Tetragonal Nd7Mn4InSi12 from first principles

The starting structure is that of Dy7Co4InGe12 (P4/m), with Dy replaced by Nd, Co replaced by Mn, and Ge replaced by Si.

VASP relaxed the atoms and the lattice in PBE, with PBE PAW potentials (Si, Mn_pv, In_d, Nd_3), a 520 eV cutoff, Gaussian smearing of 0.1 eV and 3×3×6 k-points along the computed cell's own vectors. The spins are collinear and spin–orbit coupling is left out, so no moment has an orbital part. An atom's moment is the part within a sphere round it, so the atoms' moments needn't add up to the cell's. In a test, such moments on V to Ni lay typically 0.2 to 0.4 μB from measured ordered moments. In a test, a search of spin orders like the one below ended with antiparallel spins for three in four known antiferromagnets, and with parallel ones for seven in eight ferromagnets.

Computing times, on virtual CPUs of a shared Intel Xeon server
Method | k-points | Work | Runs | Total CPU time
PBE (VASP) | 3×3×6 | 1 cell of 24 atoms, relaxed | 5 | 4.1 h
A total includes any relaxation, mostly from another method's geometry, and further runs for band edges, spin states, other properties or references, whose cells and meshes can differ.

The 4f electrons of Nd are frozen in the core, as in Nd³⁺, so no computed moment includes theirs. By Hund's rules the free ion has 3.27 μB, from spin and orbit together, and a crystal's field can lower that. The PBE formation energy is against the pure elements, each relaxed by the same method, and has no fitted corrections. In a test on known compounds, such values lay typically 0.05 eV per atom from measured enthalpies, and over 0.18 in one case of ten. It doesn't show whether the crystal is stable against other compounds.

The crystal is tetragonal (P4/m). Its 24-atom cell in extended XYZ format, in Å:
24
Lattice="10.4725 0 0 0 10.4725 0 0 0 4.2801" pbc="T T T"
Si 9.291 2.982 0
Si 2.173 5.122 0
Si 1.181 7.49 0
Si 0.662 2.09 2.14
Si 8.382 0.662 2.14
Si 2.09 9.81 2.14
Si 8.3 5.35 0
Si 9.81 8.382 2.14
Si 5.35 2.173 0
Si 2.982 1.181 0
Si 7.49 9.291 0
Si 5.122 8.3 0
Mn 7.559 1.2 0
Mn 2.914 9.273 0
Mn 9.273 7.559 0
Mn 1.2 2.914 0
In 5.236 5.236 0
Nd 3.419 3.381 2.14
Nd 3.381 7.053 2.14
Nd 5.236 0 2.14
Nd 7.053 7.092 2.14
Nd 7.092 3.419 2.14
Nd 0 5.236 2.14
Nd 0 0 0

Spin moments in μB, without the 4f electrons of Nd, in the same order of atoms:
PBE: −0.03 −0.02 −0.03 −0.04 −0.04 −0.04 −0.02 −0.04 −0.02 −0.03 −0.03 −0.02 1.80 1.80 1.80 1.80 −0.01 0.02 0.02 0.00 0.02 0.02 0.00 −0.04

Property | Method and value
Net spin moment of the 24-atom cell, without the 4f electrons of Nd | PBE gives 7.30 μB
Formation energy | PBE gives −0.521 eV/atom
Volume | PBE gives 19.56 Å³ per atom

In PBE the state given has parallel spins, and no gap or one of under 0.1 eV. Its spins started with sizes of 4 μB on Mn. The crystal was first relaxed from a start with parallel spins, and two other patterns of signs were then tried at that geometry. The first state is the one given. The nearest other had antiparallel spins that don't cancel, with a net moment of 3.52 μB for this cell, and lay 26 meV per atom of Mn above it. An order that wasn't tried may lie lower. The relaxation kept the symmetry of the atoms and their starting spins. Any distortions of under 0.02 Å were then averaged out.